Orthorhombic Zr2SiGe from first principles

The starting structure is that of ZrSi (Pnma), with half of the Si replaced by Ge in one ordered arrangement.

How was it computed?
The DFT code relaxed the cell in PBEsol, with the DFT code's soft PAW datasets, plane waves to 420 eV, Gaussian smearing of 0.1 eV. A copy was also relaxed with the machine-learned potential PET-MAD-S 1.6.

Computing times, on virtual CPUs of a shared Intel Xeon (Granite Rapids) server
Method | k-points | One run
PBEsol | 11×6×8 | 1.8 min on 2 CPUs
r2SCAN+D3(BJ) | 11×6×8 | 1.8 min on 2 CPUs
PET-MAD-S 1.6 | n/a | under 1 s on 1 CPU
One run is the wall time to compute the 8-atom cell from scratch, at fixed geometry with those k-points, plus any analysis of its bands, orbitals and charges, which differs between methods.

The density of states is a broadened average over interpolated bands, and can be 20% or more from the value at the Fermi level itself.

Where are the atoms?
The crystal is orthorhombic (Pmn21). Its primitive cell in JSON:
{"lattice_angstrom": [[3.8235, 0.0, 0.0], [0.0, 6.9949, 0.0], [0.0, 0.0, 5.3226]], "species": ["Si", "Si", "Ge", "Ge", "Zr", "Zr", "Zr", "Zr"], "fractional": [[0.5, 0.7954, 0.3534], [0.0, 0.2046, 0.8534], [0.0, 0.7052, 0.6442], [0.5, 0.2948, 0.1442], [0.0, 0.5765, 0.1289], [0.5, 0.9291, 0.8735], [0.5, 0.4235, 0.6289], [0.0, 0.0709, 0.3735]]}

What does the calculation predict?
Property | PBEsol | PET-MAD-S 1.6
Formation energy (eV/atom) | −0.959 | −0.926
Volume per atom (Å³) | 17.79 | 18.25
Bulk modulus (GPa) | n/a | 122
Density of states at E_F (states/eV per atom) | 0.24 | n/a
Highest phonon at Γ (cm⁻¹) | 353 | 329

It has no band gap in PBEsol, and the states at the Fermi level are mainly Zr d.

What is known of its stability?
At 0 K, PBEsol finds no imaginary vibration at the zone centre.